Relaxed structures: GeSi3C3Sn

In GeSi3C3Sn, one Ge atom in 4 was replaced by Al, Ga or Sb. All runs used one cell of 32 atoms, in which the atoms and the lattice relaxed.

GeSi3C3Sn (P3m1), relaxed in PBEsol (VASP):
{"group": "P3m1", "cell": {"a": 3.362, "c": 11.414}, "sites": [["C", "1a", 0, 0, 0.9786], ["C", "1b", "1/3", "2/3", 0.2454], ["C", "1c", "2/3", "1/3", 0.7669], ["Ge", "1a", 0, 0, 0.4986], ["Si", "1a", 0, 0, 0.2913], ["Si", "1a", 0, 0, 0.8158], ["Si", "1c", "2/3", "1/3", 0.6006], ["Sn", "1b", "1/3", "2/3", 0.0507]]}

Al substituting for Ge in GeSi3C3Sn (P3m1), 1 in 4, relaxed in r2SCAN (VASP):
{"group": "P3m1", "cell": {"a": 6.699, "c": 11.553}, "sites": [["Al", "1a", 0, 0, 0.5087], ["C", "1a", 0, 0, 0.0214], ["C", "1b", "1/3", "2/3", 0.7554], ["C", "1c", "2/3", "1/3", 0.2349], ["C", "3d", 0, 0.5, 0.0226], ["C", "3d", 0.1676, 0.3353, 0.2312], ["C", "3d", 0.3359, 0.1679, 0.7576], ["Ge", "3d", 0.0033, 0.5017, 0.5001], ["Si", "1a", 0, 0, 0.182], ["Si", "1a", 0, 0, 0.7125], ["Si", "1c", "2/3", "1/3", 0.4009], ["Si", "3d", 0.0006, 0.5003, 0.1828], ["Si", "3d", 0.1631, 0.3263, 0.3948], ["Si", "3d", 0.5003, 0.0007, 0.7087], ["Sn", "1b", "1/3", "2/3", 0.9495], ["Sn", "3d", 0.3346, 0.1673, 0.9498]]}

Al substituting for Ge in GeSi3C3Sn (P3m1), 1 in 4, relaxed in PBEsol (VASP):
{"group": "P3m1", "cell": {"a": 6.672, "c": 11.564}, "sites": [["Al", "1a", 0, 0, 0.5112], ["C", "1a", 0, 0, 0.0208], ["C", "1b", "1/3", "2/3", 0.7559], ["C", "1c", "2/3", "1/3", 0.2342], ["C", "3d", 0, 0.5, 0.0224], ["C", "3d", 0.1675, 0.335, 0.23], ["C", "3d", 0.3359, 0.1679, 0.7581], ["Ge", "3d", 0.0046, 0.5023, 0.5009], ["Si", "1a", 0, 0, 0.1817], ["Si", "1a", 0, 0, 0.7147], ["Si", "1c", "2/3", "1/3", 0.4003], ["Si", "3d", 0.0003, 0.5002, 0.1828], ["Si", "3d", 0.1617, 0.3235, 0.3935], ["Si", "3d", 0.5002, 0.0005, 0.7095], ["Sn", "1b", "1/3", "2/3", 0.9492], ["Sn", "3d", 0.3347, 0.1674, 0.9495]]}

Ga substituting for Ge in GeSi3C3Sn (P3m1), 1 in 4, relaxed in r2SCAN (VASP):
{"group": "P3m1", "cell": {"a": 6.715, "c": 11.481}, "sites": [["C", "1a", 0, 0, 0.0212], ["C", "1b", "1/3", "2/3", 0.7548], ["C", "1c", "2/3", "1/3", 0.2346], ["C", "3d", 0.167, 0.334, 0.2328], ["C", "3d", 0.3348, 0.1674, 0.756], ["C", "3d", 0.5, 0, 0.0223], ["Ga", "1a", 0, 0, 0.5072], ["Ge", "3d", 0.0025, 0.5012, 0.4997], ["Si", "1a", 0, 0, 0.1826], ["Si", "1a", 0, 0, 0.7085], ["Si", "1c", "2/3", "1/3", 0.4006], ["Si", "3d", 0.0004, 0.5002, 0.1836], ["Si", "3d", 0.1633, 0.3265, 0.3979], ["Si", "3d", 0.5005, 0.0009, 0.7079], ["Sn", "1b", "1/3", "2/3", 0.9495], ["Sn", "3d", 0.3341, 0.1671, 0.9495]]}

Ga substituting for Ge in GeSi3C3Sn (P3m1), 1 in 4, relaxed in PBEsol (VASP):
{"group": "P3m1", "cell": {"a": 6.684, "c": 11.5}, "sites": [["C", "1a", 0, 0, 0.0209], ["C", "1b", "1/3", "2/3", 0.7552], ["C", "1c", "2/3", "1/3", 0.2336], ["C", "3d", 0, 0.5, 0.0221], ["C", "3d", 0.1669, 0.3339, 0.2317], ["C", "3d", 0.3347, 0.1673, 0.7564], ["Ga", "1a", 0, 0, 0.5095], ["Ge", "3d", 0.0027, 0.5014, 0.5009], ["Si", "1a", 0, 0, 0.1823], ["Si", "1a", 0, 0, 0.7105], ["Si", "1c", "2/3", "1/3", 0.3994], ["Si", "3d", 0.0002, 0.5001, 0.1835], ["Si", "3d", 0.1627, 0.3254, 0.3963], ["Si", "3d", 0.5004, 0.0007, 0.7091], ["Sn", "1b", "1/3", "2/3", 0.9492], ["Sn", "3d", 0.3342, 0.1671, 0.9491]]}

Sb substituting for Ge in GeSi3C3Sn (P3m1), 1 in 4, relaxed in r2SCAN (VASP):
{"group": "P3m1", "cell": {"a": 6.671, "c": 11.716}, "sites": [["C", "1a", 0, 0, 0.0239], ["C", "1b", "1/3", "2/3", 0.7592], ["C", "1c", "2/3", "1/3", 0.2341], ["C", "3d", 0.166, 0.3321, 0.2282], ["C", "3d", 0.3329, 0.1664, 0.7602], ["C", "3d", 0.5008, 0.0016, 0.022], ["Ge", "3d", 0.5048, 0.0096, 0.5107], ["Sb", "1a", 0, 0, 0.4887], ["Si", "1a", 0, 0, 0.1831], ["Si", "1a", 0, 0, 0.7127], ["Si", "1c", "2/3", "1/3", 0.3985], ["Si", "3d", 0.206, 0.412, 0.3852], ["Si", "3d", 0.5004, 0.0007, 0.1802], ["Si", "3d", 0.5005, 0.0011, 0.7147], ["Sn", "1b", "1/3", "2/3", 0.9512], ["Sn", "3d", 0.3316, 0.1658, 0.9509]]}

Sb substituting for Ge in GeSi3C3Sn (P3m1), 1 in 4, relaxed in PBEsol (VASP):
{"group": "P3m1", "cell": {"a": 6.625, "c": 11.802}, "sites": [["C", "1a", 0, 0, 0.0234], ["C", "1b", "1/3", "2/3", 0.7611], ["C", "1c", "2/3", "1/3", 0.2321], ["C", "3d", 0.1656, 0.3312, 0.2261], ["C", "3d", 0.3332, 0.1666, 0.7618], ["C", "3d", 0.5008, 0.0015, 0.0222], ["Ge", "3d", 0.5055, 0.0111, 0.5124], ["Sb", "1a", 0, 0, 0.4933], ["Si", "1a", 0, 0, 0.1815], ["Si", "1a", 0, 0, 0.7157], ["Si", "1c", "2/3", "1/3", 0.395], ["Si", "3d", 0.2077, 0.4154, 0.3813], ["Si", "3d", 0.5001, 0.0003, 0.7177], ["Si", "3d", 0.5007, 0.0015, 0.1796], ["Sn", "1b", "1/3", "2/3", 0.9512], ["Sn", "3d", 0.3321, 0.166, 0.9506]]}
